Computed properties of Y4SSe5 (C2/m)

This crystal was derived from Sc4SSe5 (C2/m) by replacing Sc by Y.

Structure relaxed by r2SCAN in the program VASP. Also run on that structure: the hybrid HSE06 (VASP). Relaxed separately: PBEsol (VASP) and the machine-learned potential PET-OMAD-S.

Computing times, on virtual CPUs of a shared Intel Xeon server
Method | k-points | One run
r2SCAN (VASP) | 9×5×9 | 4.3 min on 8 CPUs
PBEsol (VASP) | 9×5×9 | 2.9 min on 6 CPUs
HSE06 (VASP) | 8×6×8 | 2.7 h on 16 CPUs
PET-OMAD-S | n/a | under 1 s on 1 CPU
One run is the wall time to compute the 10-atom cell from scratch, at fixed geometry with those k-points, plus any analysis of its bands, orbitals and charges, which differs between methods. HSE06 (VASP) takes its exact exchange from every second k-point along each axis.

The formation energy's elemental references include the S8 molecule.

The crystal is monoclinic (C2/m). Its primitive cell in POSCAR format:
Y4SSe5
1.0
0 4.0713 0
-2.1221 0 7.8613
8.8823 -2.0357 -0.159
S Y Se
1 4 5
Direct
0 0.5 0
0.1774 0.6185 0.3548
0.8226 0.3815 0.6452
0.4968 0.2428 0.9937
0.5032 0.7572 0.0063
0 0 0
0.3383 0.6408 0.6767
0.6617 0.3592 0.3233
0.3373 0.1607 0.6745
0.6627 0.8393 0.3255

Band gap (eV): r2SCAN gives 0.52, HSE06 gives 0.98, PBEsol gives 0.00
Formation energy (eV/atom): r2SCAN gives −2.161, PBEsol gives −1.855, PET-OMAD-S gives −1.876
Volume per atom (Å³): r2SCAN gives 28.29, PBEsol gives 27.10, PET-OMAD-S gives 26.94
Bulk modulus (GPa): PET-OMAD-S gives 41
Harmonic-mean electron mass (m_e): r2SCAN gives 0.412
Harmonic-mean hole mass (m_e): r2SCAN gives 0.63

In r2SCAN the gap is indirect; the valence edge is mainly Se p; the conduction edge is mainly Y d.

At 0 K, PET-OMAD-S finds no imaginary vibration in a supercell of 80 atoms.